Relaxed structures: Sr3Fe2SnO9

One point defect at a time was put into Sr3Fe2SnO9: O vacancy (next to 2 Fe); Fe vacancy; Sr vacancy (site 2 of 2). The perfect cell has 45 atoms. Its lattice was held, and the atoms relaxed.

Sr3Fe2SnO9 (P-3), spin-polarized, relaxed in r2SCAN:
{"group": "P-3", "cell": {"a": 5.53, "c": 6.779}, "sites": [["Fe", "2d", "1/3", "2/3", 0.8384], ["O", "3e", 0, 0.5, 0], ["O", "6g", 0.1711, 0.8287, 0.6754], ["Sn", "1b", 0, 0, 0.5], ["Sr", "1a", 0, 0, 0], ["Sr", "2d", "1/3", "2/3", 0.3261]]}

Sr3Fe2SnO9 (started in P-3), spin-polarized, relaxed in PBEsol:
{"group": "P-3m1", "cell": {"a": 5.494, "c": 6.747}, "sites": [["Fe", "2d", "1/3", "2/3", 0.1586], ["O", "3e", 0, 0.5, 0], ["O", "6i", 0.1721, 0.3441, 0.3229], ["Sn", "1b", 0, 0, 0.5], ["Sr", "1a", 0, 0, 0], ["Sr", "2d", "1/3", "2/3", 0.6743]]}

A neutral O vacancy (next to 2 Fe) in Sr3Fe2SnO9 (P-3), 45-atom cell, spin-polarized, relaxed in r2SCAN:
{"group": "P-1", "cell": {"a": 8.748, "b": 8.748, "c": 8.748, "alpha": 66.38, "beta": 66.38, "gamma": 66.38}, "sites": [["Fe", "2i", 0.0566, 0.7315, 0.3849], ["Fe", "2i", 0.2789, 0.6146, 0.9441], ["Fe", "2i", 0.388, 0.0536, 0.7249], ["O", "1e", 0.5, 0.5, 0], ["O", "1f", 0.5, 0, 0.5], ["O", "2i", 0.0591, 0.2742, 0.3822], ["O", "2i", 0.0624, 0.7267, 0.8875], ["O", "2i", 0.103, 0.9478, 0.3148], ["O", "2i", 0.1583, 0.1817, 0.6588], ["O", "2i", 0.1592, 0.6708, 0.1792], ["O", "2i", 0.2254, 0.4012, 0.0398], ["O", "2i", 0.2589, 0.5884, 0.4528], ["O", "2i", 0.2726, 0.0996, 0.9479], ["O", "2i", 0.3276, 0.8354, 0.836], ["O", "2i", 0.3899, 0.5683, 0.7189], ["O", "2i", 0.3945, 0.0683, 0.2187], ["O", "2i", 0.4525, 0.265, 0.6276], ["Sn", "1h", 0.5, 0.5, 0.5], ["Sn", "2i", 0.1635, 0.1734, 0.1721], ["Sr", "1a", 0, 0, 0], ["Sr", "2i", 0.1154, 0.4337, 0.7856], ["Sr", "2i", 0.2334, 0.8924, 0.5602], ["Sr", "2i", 0.3475, 0.3294, 0.3259], ["Sr", "2i", 0.4436, 0.777, 0.1057]]}

A neutral O vacancy (next to 2 Fe) in Sr3Fe2SnO9 (P-3), 45-atom cell, spin-polarized, relaxed in PBEsol:
{"group": "P-1", "cell": {"a": 8.701, "b": 8.701, "c": 8.701, "alpha": 66.3, "beta": 66.3, "gamma": 66.3}, "sites": [["Fe", "2i", 0.0519, 0.7243, 0.3859], ["Fe", "2i", 0.2689, 0.6172, 0.9439], ["Fe", "2i", 0.3836, 0.0543, 0.7198], ["O", "1f", 0.5, 0, 0.5], ["O", "1g", 0, 0.5, 0.5], ["O", "2i", 0.0537, 0.6805, 0.8972], ["O", "2i", 0.0666, 0.2213, 0.3981], ["O", "2i", 0.0969, 0.9495, 0.2755], ["O", "2i", 0.1649, 0.164, 0.6714], ["O", "2i", 0.1745, 0.6648, 0.1626], ["O", "2i", 0.2639, 0.629, 0.4525], ["O", "2i", 0.272, 0.113, 0.9367], ["O", "2i", 0.279, 0.3825, 0.0624], ["O", "2i", 0.3269, 0.8276, 0.8374], ["O", "2i", 0.4021, 0.0385, 0.2267], ["O", "2i", 0.4147, 0.5472, 0.7419], ["O", "2i", 0.4299, 0.2778, 0.6122], ["Sn", "1h", 0.5, 0.5, 0.5], ["Sn", "2i", 0.1735, 0.1741, 0.1635], ["Sr", "1a", 0, 0, 0], ["Sr", "2i", 0.1076, 0.4387, 0.7654], ["Sr", "2i", 0.2221, 0.8947, 0.5548], ["Sr", "2i", 0.3298, 0.3255, 0.3488], ["Sr", "2i", 0.4328, 0.7869, 0.1161]]}

A neutral Fe vacancy in Sr3Fe2SnO9 (P-3), 45-atom cell, spin-polarized, relaxed in r2SCAN:
{"group": "R3", "cell": {"a": 9.577, "c": 20.337}, "sites": [["Fe", "3a", 0, 0, 0.0562], ["Fe", "3a", 0, 0, 0.7204], ["Fe", "9b", 0.0001, 0.3264, 0.613], ["O", "9b", 0.0092, 0.1668, 0.0028], ["O", "9b", 0.0121, 0.1958, 0.3278], ["O", "9b", 0.017, 0.1731, 0.6635], ["O", "9b", 0.1565, 0.6673, 0.1114], ["O", "9b", 0.1591, 0.1569, 0.771], ["O", "9b", 0.1613, 0.3461, 0.2234], ["O", "9b", 0.1637, 0.1495, 0.109], ["O", "9b", 0.1638, 0.3397, 0.8936], ["O", "9b", 0.173, 0.3515, 0.5603], ["Sn", "9b", 0.002, 0.6603, 0.5015], ["Sr", "3a", 0, 0, 0.2328], ["Sr", "3a", 0, 0, 0.5461], ["Sr", "3a", 0, 0, 0.8977], ["Sr", "9b", 0.0089, 0.6711, 0.0031], ["Sr", "9b", 0.0196, 0.3515, 0.1065]]}

A neutral Fe vacancy in Sr3Fe2SnO9 (P-3), 45-atom cell, spin-polarized, relaxed in PBEsol:
{"group": "R3", "cell": {"a": 9.516, "c": 20.24}, "sites": [["Fe", "3a", 0, 0, 0.3865], ["Fe", "3a", 0, 0, 0.7225], ["Fe", "9b", 0.0009, 0.3262, 0.2802], ["O", "9b", 0.0157, 0.1704, 0.6691], ["O", "9b", 0.0179, 0.1992, 0.9955], ["O", "9b", 0.0265, 0.1761, 0.3294], ["O", "9b", 0.1581, 0.6691, 0.7776], ["O", "9b", 0.1623, 0.1517, 0.4363], ["O", "9b", 0.1626, 0.3512, 0.8901], ["O", "9b", 0.1684, 0.3465, 0.5622], ["O", "9b", 0.1692, 0.1434, 0.7751], ["O", "9b", 0.1749, 0.3582, 0.2267], ["Sn", "9b", 0.0016, 0.6596, 0.168], ["Sr", "3a", 0, 0, 0.212], ["Sr", "3a", 0, 0, 0.5655], ["Sr", "3a", 0, 0, 0.9009], ["Sr", "9b", 0.009, 0.6715, 0.6698], ["Sr", "9b", 0.0211, 0.353, 0.7732]]}

A neutral Sr vacancy (site 2 of 2) in Sr3Fe2SnO9 (P-3), 45-atom cell, spin-polarized, relaxed in r2SCAN:
{"group": "R3", "cell": {"a": 9.577, "c": 20.337}, "sites": [["Fe", "3a", 0, 0, 0.0544], ["Fe", "3a", 0, 0, 0.3884], ["Fe", "3a", 0, 0, 0.7192], ["Fe", "9b", 0.0043, 0.3349, 0.2789], ["O", "9b", 0.0001, 0.8342, 0.4361], ["O", "9b", 0.0025, 0.1649, 0.0027], ["O", "9b", 0.0027, 0.5016, 0.5601], ["O", "9b", 0.0133, 0.4973, 0.8908], ["O", "9b", 0.1572, 0.4904, 0.3341], ["O", "9b", 0.1621, 0.1606, 0.1096], ["O", "9b", 0.1639, 0.1637, 0.7742], ["O", "9b", 0.1647, 0.348, 0.5594], ["O", "9b", 0.1671, 0.4979, 0.9986], ["Sn", "9b", 0.0017, 0.6748, 0.5012], ["Sr", "3a", 0, 0, 0.2247], ["Sr", "3a", 0, 0, 0.8926], ["Sr", "9b", 0.0014, 0.6651, 0.3325], ["Sr", "9b", 0.0024, 0.3352, 0.7759]]}

A neutral Sr vacancy (site 2 of 2) in Sr3Fe2SnO9 (P-3), 45-atom cell, spin-polarized, relaxed in PBEsol:
{"group": "R3", "cell": {"a": 9.516, "c": 20.24}, "sites": [["Fe", "3a", 0, 0, 0.0536], ["Fe", "3a", 0, 0, 0.385], ["Fe", "3a", 0, 0, 0.7208], ["Fe", "9b", 0.0017, 0.3335, 0.9462], ["O", "9b", 0.0003, 0.8382, 0.4409], ["O", "9b", 0.0022, 0.8361, 0.1016], ["O", "9b", 0.0023, 0.1666, 0.6689], ["O", "9b", 0.0028, 0.5018, 0.2272], ["O", "9b", 0.0141, 0.4965, 0.5582], ["O", "9b", 0.1602, 0.493, 0.0018], ["O", "9b", 0.1621, 0.1603, 0.7757], ["O", "9b", 0.1639, 0.3483, 0.2266], ["O", "9b", 0.1682, 0.0033, 0.9987], ["Sn", "9b", 0.0013, 0.6761, 0.1679], ["Sr", "3a", 0, 0, 0.5587], ["Sr", "3a", 0, 0, 0.8913], ["Sr", "9b", 0.0011, 0.6708, 0.3325], ["Sr", "9b", 0.0034, 0.3345, 0.4424]]}
